Relaxed structures: KRuO3

Films of KRuO3 with (10-11) faces were cut to different thicknesses. Each has the bulk's composition, and bare surfaces. Indices refer to the conventional cell of the ordered crystal (R-3m). The in-plane lattice was held at the bulk's, and all atoms relaxed.

The (10-11) surface of KRuO3 (R-3m), 4.5 Å film, relaxed in r2SCAN:
10
Lattice="6.4854 0.0095 0 -2.2229 4.8784 0 0 0 16.8781" pbc="T T F"
O -0.442 2.744 6.435
K 1.83 0.834 6.78
Ru 5.082 2.316 7.827
O 4.335 0.566 7.988
O 3.271 2.9 7.988
O -0.077 1.375 8.89
O -1.236 3.918 8.89
Ru 3.439 4.512 9.051
K 2.428 1.107 10.098
O 2.477 4.074 10.443

The (10-11) surface of KRuO3 (R-3m), 4.5 Å film, relaxed in PBEsol:
10
Lattice="6.4555 0.0001 0 -2.2197 4.8714 0 0 0 16.8781" pbc="T T F"
O -0.425 2.748 6.443
K 1.809 0.824 6.783
Ru 5.055 2.303 7.831
O 4.31 0.563 7.995
O 3.253 2.883 7.995
O -0.075 1.367 8.883
O -1.237 3.918 8.883
Ru 3.417 4.498 9.047
K 2.427 1.106 10.095
O 2.441 4.054 10.435

The (10-11) surface of KRuO3 (R-3m), 8.9 Å film, relaxed in r2SCAN:
20
Lattice="6.4854 0.0095 0 -2.2229 4.8784 0 0 0 21.3511" pbc="T T F"
O -0.654 2.648 6.237
K 1.858 0.847 6.802
Ru 5.076 2.313 7.757
O 4.377 0.565 8.056
O 3.298 2.932 8.056
O -0.019 1.438 8.737
O -1.15 3.921 8.737
Ru 3.535 4.556 9.187
K 2.382 1.085 10.121
O 2.103 3.904 10.359
O 4.191 4.855 10.992
K -0.351 2.786 11.23
Ru 2.758 4.203 12.165
O 2.05 2.433 12.614
O 0.958 4.829 12.614
O 5.218 0.949 13.295
O 4.14 3.315 13.295
Ru 3.44 1.568 13.594
K 0.173 3.024 14.549
O 2.685 1.223 15.114

The (10-11) surface of KRuO3 (R-3m), 8.9 Å film, relaxed in PBEsol:
20
Lattice="6.4555 0.0001 0 -2.2197 4.8714 0 0 0 21.3511" pbc="T T F"
O -0.608 2.664 6.272
K 1.838 0.837 6.813
Ru 5.051 2.302 7.777
O 4.355 0.557 8.074
O 3.278 2.921 8.074
O -0.014 1.428 8.752
O -1.152 3.924 8.752
Ru 3.512 4.542 9.188
K 2.383 1.086 10.129
O 2.097 3.897 10.357
O 4.155 4.835 10.995
K -0.367 2.774 11.222
Ru 2.74 4.19 12.164
O 2.03 2.433 12.599
O 0.948 4.807 12.599
O 5.193 0.939 13.277
O 4.116 3.303 13.277
Ru 3.42 1.559 13.574
K 0.178 3.023 14.538
O 2.624 1.196 15.079

The (10-11) surface of KRuO3 (R-3m), 13.4 Å film, relaxed in r2SCAN:
30
Lattice="6.4854 0.0095 0 -2.2229 4.8784 0 0 0 25.824" pbc="T T F"
O -0.687 2.633 6.207
K 1.864 0.849 6.814
Ru 5.079 2.315 7.74
O 4.38 0.568 8.036
O 3.302 2.933 8.036
O -0.022 1.441 8.725
O -1.15 3.916 8.725
Ru 3.528 4.553 9.186
K 2.399 1.093 10.152
O 2.101 3.903 10.347
O 4.185 4.853 10.966
K -0.324 2.798 11.257
Ru 2.78 4.212 12.171
O 2.112 2.444 12.603
O 1.007 4.868 12.603
O 5.282 0.943 13.221
O 4.177 3.367 13.221
Ru 3.509 1.599 13.653
K 0.127 3.004 14.567
O 2.104 0.959 14.858
O 4.188 1.908 15.477
K 3.89 4.718 15.672
Ru 2.761 1.258 16.638
O 0.954 1.886 17.099
O -0.174 4.361 17.099
O 4.132 0.365 17.789
O 2.987 2.879 17.789
Ru 1.21 3.497 18.084
K 0.163 0.074 19.01
O 0.491 3.169 19.617

The (10-11) surface of KRuO3 (R-3m), 13.4 Å film, relaxed in PBEsol:
30
Lattice="6.4555 0.0001 0 -2.2197 4.8714 0 0 0 25.824" pbc="T T F"
O -0.629 2.655 6.253
K 1.847 0.842 6.834
Ru 5.054 2.303 7.767
O 4.357 0.559 8.067
O 3.28 2.921 8.067
O -0.018 1.43 8.746
O -1.152 3.92 8.746
Ru 3.509 4.54 9.19
K 2.404 1.095 10.169
O 2.095 3.896 10.356
O 4.155 4.835 10.971
K -0.336 2.788 11.257
Ru 2.763 4.2 12.173
O 2.096 2.436 12.602
O 0.994 4.855 12.602
O 5.258 0.935 13.222
O 4.156 3.354 13.222
Ru 3.489 1.59 13.652
K 0.132 3.002 14.567
O 2.097 0.955 14.853
O 4.157 1.894 15.468
K 3.848 4.695 15.655
Ru 2.743 1.25 16.634
O 0.948 1.87 17.078
O -0.186 4.36 17.078
O 4.115 0.36 17.757
O 2.972 2.869 17.757
Ru 1.197 3.487 18.057
K 0.169 0.077 18.99
O 0.425 3.135 19.571

The (10-11) surface of KRuO3 (R-3m), 17.9 Å film, relaxed in r2SCAN:
40
Lattice="6.4854 0.0095 0 -2.2229 4.8784 0 0 0 30.297" pbc="T T F"
O -0.702 2.626 6.194
K 1.868 0.851 6.811
Ru 5.083 2.316 7.736
O 4.385 0.569 8.026
O 3.307 2.936 8.026
O -0.018 1.444 8.72
O -1.145 3.917 8.72
Ru 3.53 4.554 9.186
K 2.4 1.094 10.145
O 2.105 3.905 10.339
O 4.183 4.852 10.962
K -0.326 2.797 11.26
Ru 2.777 4.211 12.17
O 2.117 2.437 12.576
O 1.005 4.877 12.576
O 5.276 0.95 13.197
O 4.179 3.358 13.197
Ru 3.5 1.595 13.654
K 0.142 3.01 14.594
O 2.1 0.957 14.848
O 4.185 1.907 15.449
K 3.92 4.732 15.703
Ru 2.785 1.269 16.644
O 1.008 1.913 17.1
O -0.117 4.384 17.1
O 4.168 0.427 17.721
O 3.057 2.865 17.721
Ru 1.285 3.531 18.127
K 0.125 0.057 19.037
O -0.122 2.89 19.335
O 1.957 3.837 19.958
K 3.885 1.77 20.152
Ru 0.532 3.188 21.111
O -0.182 1.41 21.577
O -1.278 3.816 21.577
O 1.899 2.294 22.271
O 0.755 4.806 22.271
Ru 1.201 0.547 22.561
K 4.417 2.012 23.486
O 0.502 0.229 24.103

The (10-11) surface of KRuO3 (R-3m), 17.9 Å film, relaxed in PBEsol:
40
Lattice="6.4555 0.0001 0 -2.2197 4.8714 0 0 0 30.297" pbc="T T F"
O -0.645 2.648 6.244
K 1.847 0.842 6.834
Ru 5.054 2.303 7.766
O 4.359 0.558 8.06
O 3.281 2.924 8.06
O -0.018 1.431 8.744
O -1.151 3.919 8.744
Ru 3.507 4.54 9.191
K 2.401 1.094 10.167
O 2.094 3.896 10.351
O 4.152 4.834 10.969
K -0.34 2.787 11.268
Ru 2.759 4.198 12.173
O 2.098 2.43 12.585
O 0.991 4.861 12.585
O 5.251 0.939 13.205
O 4.155 3.347 13.205
Ru 3.481 1.586 13.654
K 0.151 3.01 14.604
O 2.091 0.953 14.851
O 4.16 1.896 15.446
K 3.88 4.71 15.693
Ru 2.771 1.262 16.643
O 1 1.909 17.092
O -0.123 4.373 17.092
O 4.153 0.419 17.712
O 3.041 2.859 17.712
Ru 1.273 3.522 18.124
K 0.136 0.062 19.029
O -0.12 2.887 19.328
O 1.938 3.824 19.946
K 3.851 1.755 20.13
Ru 0.525 3.18 21.106
O -0.186 1.417 21.553
O -1.272 3.801 21.553
O 1.893 2.291 22.237
O 0.751 4.797 22.237
Ru 1.198 0.546 22.531
K 4.405 2.007 23.463
O 0.441 0.201 24.053
